Computed properties of Ti4GeBCP (P-6m2)

Ti4GeBCP was built from Ti4GeC2P (P-6m2) by making a 2 + 2 superlattice of C and B (0001) planes (on the ordered crystal's own axes).

Structure relaxed by r2SCAN in the program VASP. Also run on that structure: LDA (VASP). Relaxed separately: PBEsol (GPAW) and the machine-learned potential PET-OMat-S.

Computing times, on virtual CPUs of a shared Intel Xeon server
Method | k-points | One run
r2SCAN (VASP) | 12×12×1 | not given
r2SCAN (GPAW) | 12×12×1 | 16 min on 8 CPUs
PBEsol (GPAW) | 12×12×1 | 6.2 min on 8 CPUs
LDA (VASP) | 12×12×1 | not given
v2-sregTM (VASP) | 12×12×1 | not given
LAK (VASP) | 12×12×1 | not given
PET-OMat-S | n/a | under 1 s on 1 CPU
One run is the wall time to compute the 16-atom cell from scratch, at fixed geometry with those k-points, plus any analysis of its bands, orbitals and charges, which differs between methods.

The formation energy's elemental references include diamond-cubic C and orthorhombic P. The density of states is a broadened average over interpolated bands, and can be 20% or more from the value at the Fermi level itself.

Formation energy (eV/atom): r2SCAN gives −0.886, PBEsol gives −0.854, PET-OMat-S gives −0.811
Volume per atom (Å³): r2SCAN gives 13.44, PBEsol gives 13.07, PET-OMat-S gives 13.49
Bulk modulus (GPa): PET-OMat-S gives 150
Density of states within 0.4 eV of E_F (states/eV per atom): r2SCAN gives 0.42, PBEsol gives 0.45, LDA gives 0.46

It has no band gap in r2SCAN, and the states at the Fermi level are mainly Ti d.

At 0 K, PET-OMat-S finds no imaginary vibration in a supercell of 64 atoms.

data_Ti4GeBCP
_symmetry_space_group_name_H-M 'P-6m2'
_symmetry_Int_Tables_number 187
_cell_length_a 3.188
_cell_length_b 3.188
_cell_length_c 24.445
_cell_angle_alpha 90
_cell_angle_beta 90
_cell_angle_gamma 120
loop_
_atom_site_label
_atom_site_fract_x
_atom_site_fract_y
_atom_site_fract_z
B1 0.3333 0.6667 0.1212
C1 0.3333 0.6667 0.3827
P1 0 0 0
P2 0 0 0.5
Ti1 0.6667 0.3333 0.0694
Ti2 0.6667 0.3333 0.4312
Ti3 0 0 0.171
Ti4 0 0 0.3368
Ge1 0.6667 0.3333 0.2541